Relaxed structures: Nb2RuPt

One point defect at a time was put into Nb2RuPt: Nb-on-Pt antisite; Ru-on-Nb antisite. The perfect cell has 32 atoms. Its lattice was held, and the atoms relaxed.

A neutral Nb-on-Pt antisite in Nb2RuPt (P4/mmm), 32-atom cell, relaxed in r2SCAN (VASP):
{"group": "I4/mmm", "cell": {"a": 8.149, "c": 15.434}, "sites": [["Nb", "2a", 0, 0, 0], ["Nb", "16n", 0, 0.2359, 0.3695], ["Nb", "16n", 0, 0.2669, 0.1346], ["Pt", "2b", 0, 0, 0.5], ["Pt", "4c", 0, 0.5, 0], ["Pt", "8h", 0.2478, 0.2478, 0], ["Ru", "4d", 0, 0.5, 0.25], ["Ru", "4e", 0, 0, 0.2313], ["Ru", "8f", 0.25, 0.25, 0.25]]}

A neutral Nb-on-Pt antisite in Nb2RuPt (P4/mmm), 32-atom cell, relaxed in PBEsol (Quantum ESPRESSO):
{"group": "I4/mmm", "cell": {"a": 8.06, "c": 15.411}, "sites": [["Nb", "2a", 0, 0, 0], ["Nb", "16n", 0, 0.2377, 0.3697], ["Nb", "16n", 0, 0.2655, 0.1341], ["Pt", "2b", 0, 0, 0.5], ["Pt", "4c", 0, 0.5, 0], ["Pt", "8h", 0.2487, 0.2487, 0], ["Ru", "4d", 0, 0.5, 0.25], ["Ru", "4e", 0, 0, 0.2345], ["Ru", "8f", 0.25, 0.25, 0.25]]}

A neutral Ru-on-Nb antisite in Nb2RuPt (P4/mmm), 32-atom cell, relaxed in r2SCAN (VASP):
{"group": "I4mm", "cell": {"a": 8.149, "c": 15.434}, "sites": [["Nb", "2a", 0, 0, 0.1139], ["Nb", "2a", 0, 0, 0.6273], ["Nb", "2a", 0, 0, 0.8924], ["Nb", "4b", 0, 0.5, 0.1203], ["Nb", "4b", 0, 0.5, 0.3816], ["Nb", "8c", 0.2319, 0.2319, 0.3817], ["Nb", "8c", 0.2486, 0.2486, 0.618], ["Pt", "8d", 0, 0.2478, 0.756], ["Pt", "8d", 0, 0.2488, 0.2477], ["Ru", "2a", 0, 0, 0.3761], ["Ru", "8d", 0, 0.2428, 0.4997], ["Ru", "8d", 0, 0.2517, 0.9935]]}

A neutral Ru-on-Nb antisite in Nb2RuPt (P4/mmm), 32-atom cell, relaxed in PBEsol (Quantum ESPRESSO):
{"group": "I4mm", "cell": {"a": 8.06, "c": 15.411}, "sites": [["Nb", "2a", 0, 0, 0.114], ["Nb", "2a", 0, 0, 0.6271], ["Nb", "2a", 0, 0, 0.8918], ["Nb", "4b", 0, 0.5, 0.1206], ["Nb", "4b", 0, 0.5, 0.3812], ["Nb", "8c", 0.2339, 0.2339, 0.381], ["Nb", "8c", 0.248, 0.248, 0.6182], ["Pt", "8d", 0, 0.2482, 0.7548], ["Pt", "8d", 0, 0.2483, 0.2481], ["Ru", "2a", 0, 0, 0.3767], ["Ru", "8d", 0, 0.2427, 0.4994], ["Ru", "8d", 0, 0.2522, 0.9952]]}
